Relaxed structures: CoAu2Cu3Sn6

In CoAu2Cu3Sn6, one Cu atom in 9 (next to 1 Co, 1 Cu and 6 Sn) was replaced by Ni, Zn or Cd. All runs used one cell of 36 atoms, in which the atoms and the lattice relaxed.

Ni substituting for Cu (next to 1 Co, 1 Cu and 6 Sn) in CoAu2Cu3Sn6 (P3m1), 1 in 9, relaxed in r2SCAN:
{"group": "P31m", "cell": {"a": 7.156, "c": 15.747}, "sites": [["Au", "1a", 0, 0, 0.1596], ["Au", "1a", 0, 0, 0.5049], ["Au", "2b", "1/3", "2/3", 0.1597], ["Au", "2b", "1/3", "2/3", 0.5048], ["Co", "1a", 0, 0, 0.9922], ["Co", "2b", "1/3", "2/3", 0.9913], ["Cu", "1a", 0, 0, 0.3316], ["Cu", "1a", 0, 0, 0.6753], ["Cu", "2b", "1/3", "2/3", 0.332], ["Cu", "2b", "1/3", "2/3", 0.6781], ["Cu", "2b", "1/3", "2/3", 0.8357], ["Ni", "1a", 0, 0, 0.8359], ["Sn", "3c", 0, 0.3244, 0.7589], ["Sn", "3c", 0, 0.3328, 0.4096], ["Sn", "3c", 0, 0.3342, 0.058], ["Sn", "3c", 0, 0.6658, 0.5998], ["Sn", "3c", 0, 0.6667, 0.2538], ["Sn", "3c", 0, 0.6718, 0.919]]}

Ni substituting for Cu (next to 1 Co, 1 Cu and 6 Sn) in CoAu2Cu3Sn6 (P3m1), 1 in 9, relaxed in PBEsol:
{"group": "P31m", "cell": {"a": 7.118, "c": 15.652}, "sites": [["Au", "1a", 0, 0, 0.4952], ["Au", "1a", 0, 0, 0.8405], ["Au", "2b", "1/3", "2/3", 0.4953], ["Au", "2b", "1/3", "2/3", 0.8403], ["Co", "1a", 0, 0, 0.008], ["Co", "2b", "1/3", "2/3", 0.0087], ["Cu", "1a", 0, 0, 0.3247], ["Cu", "1a", 0, 0, 0.6685], ["Cu", "2b", "1/3", "2/3", 0.1644], ["Cu", "2b", "1/3", "2/3", 0.3221], ["Cu", "2b", "1/3", "2/3", 0.6681], ["Ni", "1a", 0, 0, 0.1641], ["Sn", "3c", 0, 0.3286, 0.0812], ["Sn", "3c", 0, 0.3333, 0.7466], ["Sn", "3c", 0, 0.3344, 0.4006], ["Sn", "3c", 0, 0.6659, 0.9411], ["Sn", "3c", 0, 0.6671, 0.59], ["Sn", "3c", 0, 0.6749, 0.2409]]}

Zn substituting for Cu (next to 1 Co, 1 Cu and 6 Sn) in CoAu2Cu3Sn6 (P3m1), 1 in 9, relaxed in r2SCAN:
{"group": "P31m", "cell": {"a": 7.195, "c": 15.763}, "sites": [["Au", "1a", 0, 0, 0.496], ["Au", "1a", 0, 0, 0.8396], ["Au", "2b", "1/3", "2/3", 0.4968], ["Au", "2b", "1/3", "2/3", 0.839], ["Co", "1a", 0, 0, 0.0103], ["Co", "2b", "1/3", "2/3", 0.0061], ["Cu", "1a", 0, 0, 0.3223], ["Cu", "1a", 0, 0, 0.6676], ["Cu", "2b", "1/3", "2/3", 0.1641], ["Cu", "2b", "1/3", "2/3", 0.3258], ["Cu", "2b", "1/3", "2/3", 0.668], ["Sn", "3c", 0, 0.3325, 0.4019], ["Sn", "3c", 0, 0.3331, 0.746], ["Sn", "3c", 0, 0.3424, 0.0748], ["Sn", "3c", 0, 0.6568, 0.2475], ["Sn", "3c", 0, 0.6668, 0.5908], ["Sn", "3c", 0, 0.6686, 0.9394], ["Zn", "1a", 0, 0, 0.1636]]}

Zn substituting for Cu (next to 1 Co, 1 Cu and 6 Sn) in CoAu2Cu3Sn6 (P3m1), 1 in 9, relaxed in PBEsol:
{"group": "P31m", "cell": {"a": 7.159, "c": 15.652}, "sites": [["Au", "1a", 0, 0, 0.4962], ["Au", "1a", 0, 0, 0.8396], ["Au", "2b", "1/3", "2/3", 0.4968], ["Au", "2b", "1/3", "2/3", 0.839], ["Co", "1a", 0, 0, 0.01], ["Co", "2b", "1/3", "2/3", 0.0061], ["Cu", "1a", 0, 0, 0.3224], ["Cu", "1a", 0, 0, 0.6679], ["Cu", "2b", "1/3", "2/3", 0.1642], ["Cu", "2b", "1/3", "2/3", 0.3258], ["Cu", "2b", "1/3", "2/3", 0.6681], ["Sn", "3c", 0, 0.3322, 0.4023], ["Sn", "3c", 0, 0.3332, 0.7464], ["Sn", "3c", 0, 0.342, 0.0753], ["Sn", "3c", 0, 0.6571, 0.2471], ["Sn", "3c", 0, 0.6668, 0.5904], ["Sn", "3c", 0, 0.6685, 0.9387], ["Zn", "1a", 0, 0, 0.1637]]}

Cd substituting for Cu (next to 1 Co, 1 Cu and 6 Sn) in CoAu2Cu3Sn6 (P3m1), 1 in 9, relaxed in r2SCAN:
{"group": "P31m", "cell": {"a": 7.217, "c": 15.882}, "sites": [["Au", "1a", 0, 0, 0.1634], ["Au", "1a", 0, 0, 0.5013], ["Au", "2b", "1/3", "2/3", 0.1621], ["Au", "2b", "1/3", "2/3", 0.5017], ["Cd", "1a", 0, 0, 0.8345], ["Co", "1a", 0, 0, 0.9961], ["Co", "2b", "1/3", "2/3", 0.9961], ["Cu", "1a", 0, 0, 0.3324], ["Cu", "1a", 0, 0, 0.6707], ["Cu", "2b", "1/3", "2/3", 0.3318], ["Cu", "2b", "1/3", "2/3", 0.6718], ["Cu", "2b", "1/3", "2/3", 0.837], ["Sn", "3c", 0, 0.3305, 0.0632], ["Sn", "3c", 0, 0.3343, 0.4082], ["Sn", "3c", 0, 0.3545, 0.7489], ["Sn", "3c", 0, 0.6516, 0.9298], ["Sn", "3c", 0, 0.6657, 0.2546], ["Sn", "3c", 0, 0.6666, 0.5955]]}

Cd substituting for Cu (next to 1 Co, 1 Cu and 6 Sn) in CoAu2Cu3Sn6 (P3m1), 1 in 9, relaxed in PBEsol:
{"group": "P31m", "cell": {"a": 7.18, "c": 15.763}, "sites": [["Au", "1a", 0, 0, 0.1633], ["Au", "1a", 0, 0, 0.5012], ["Au", "2b", "1/3", "2/3", 0.1621], ["Au", "2b", "1/3", "2/3", 0.5018], ["Cd", "1a", 0, 0, 0.8345], ["Co", "1a", 0, 0, 0.9963], ["Co", "2b", "1/3", "2/3", 0.9959], ["Cu", "1a", 0, 0, 0.3322], ["Cu", "1a", 0, 0, 0.6708], ["Cu", "2b", "1/3", "2/3", 0.3317], ["Cu", "2b", "1/3", "2/3", 0.6719], ["Cu", "2b", "1/3", "2/3", 0.8369], ["Sn", "3c", 0, 0.3308, 0.0639], ["Sn", "3c", 0, 0.3342, 0.4087], ["Sn", "3c", 0, 0.3536, 0.7496], ["Sn", "3c", 0, 0.6521, 0.9288], ["Sn", "3c", 0, 0.6658, 0.2543], ["Sn", "3c", 0, 0.6671, 0.5951]]}
